Relaxed structures: GaAl4PAs4

In GaAl4PAs4 at 6 GPa, every P atom was replaced by N or Sb. Each began in the structure of GaAl4PAs4, and the atoms and the lattice relaxed at 6 GPa within its symmetry.

GaAl4PAs4 (Imm2), at 6 GPa, relaxed in r2SCAN+SOC:
{"group": "Imm2", "cell": {"a": 3.896, "b": 19.485, "c": 5.508}, "sites": [["Al", "4d", 0, 0.2, 0.0027], ["Al", "4d", 0, 0.4034, 0.0034], ["As", "4d", 0, 0.0985, 0.2499], ["As", "4d", 0, 0.3014, 0.2495], ["Ga", "2a", 0, 0, 0.9878], ["P", "2b", 0, 0.5, 0.2513]]}

GaAl4NAs4 (Imm2), at 6 GPa, relaxed in r2SCAN:
{"group": "Imm2", "cell": {"a": 3.778, "b": 19.097, "c": 5.205}, "sites": [["Al", "4d", 0, 0.2011, 0.9809], ["Al", "4d", 0, 0.4203, 0.9735], ["As", "4d", 0, 0.0924, 0.7522], ["As", "4d", 0, 0.3091, 0.7527], ["Ga", "2a", 0, 0, 0.0665], ["N", "2b", 0, 0.5, 0.7649]]}

GaAl4NAs4 (Imm2), at 6 GPa, relaxed in PBEsol:
{"group": "Imm2", "cell": {"a": 3.763, "b": 19.123, "c": 5.179}, "sites": [["Al", "4d", 0, 0.2015, 0.022], ["Al", "4d", 0, 0.421, 0.0266], ["As", "4d", 0, 0.092, 0.2462], ["As", "4d", 0, 0.3099, 0.2465], ["Ga", "2a", 0, 0, 0.9291], ["N", "2b", 0, 0.5, 0.2384]]}

GaAl4NAs4 (Imm2), at 6 GPa, relaxed in r2SCAN+SOC:
{"group": "Imm2", "cell": {"a": 3.777, "b": 19.092, "c": 5.206}, "sites": [["Al", "4d", 0, 0.2012, 0.9809], ["Al", "4d", 0, 0.4203, 0.9735], ["As", "4d", 0, 0.0925, 0.7522], ["As", "4d", 0, 0.3091, 0.7527], ["Ga", "2a", 0, 0, 0.0665], ["N", "2b", 0, 0.5, 0.7649]]}

GaAl4SbAs4 (Imm2), at 6 GPa, relaxed in r2SCAN:
{"group": "Imm2", "cell": {"a": 3.986, "b": 19.927, "c": 5.624}, "sites": [["Al", "4d", 0, 0.1995, 0.0076], ["Al", "4d", 0, 0.3926, 0.0076], ["As", "4d", 0, 0.1032, 0.7489], ["As", "4d", 0, 0.2964, 0.7502], ["Ga", "2a", 0, 0, 0.9707], ["Sb", "2b", 0, 0.5, 0.7505]]}

GaAl4SbAs4 (Imm2), at 6 GPa, relaxed in PBEsol:
{"group": "Imm2", "cell": {"a": 3.979, "b": 19.876, "c": 5.61}, "sites": [["Al", "4d", 0, 0.1992, 0.9919], ["Al", "4d", 0, 0.3924, 0.9927], ["As", "4d", 0, 0.103, 0.2512], ["As", "4d", 0, 0.296, 0.25], ["Ga", "2a", 0, 0, 0.0291], ["Sb", "2b", 0, 0.5, 0.2492]]}

GaAl4SbAs4 (Imm2), at 6 GPa, relaxed in r2SCAN+SOC:
{"group": "Imm2", "cell": {"a": 3.986, "b": 19.926, "c": 5.624}, "sites": [["Al", "4d", 0, 0.1995, 0.0076], ["Al", "4d", 0, 0.3926, 0.0076], ["As", "4d", 0, 0.1032, 0.749], ["As", "4d", 0, 0.2964, 0.7502], ["Ga", "2a", 0, 0, 0.9707], ["Sb", "2b", 0, 0.5, 0.7505]]}
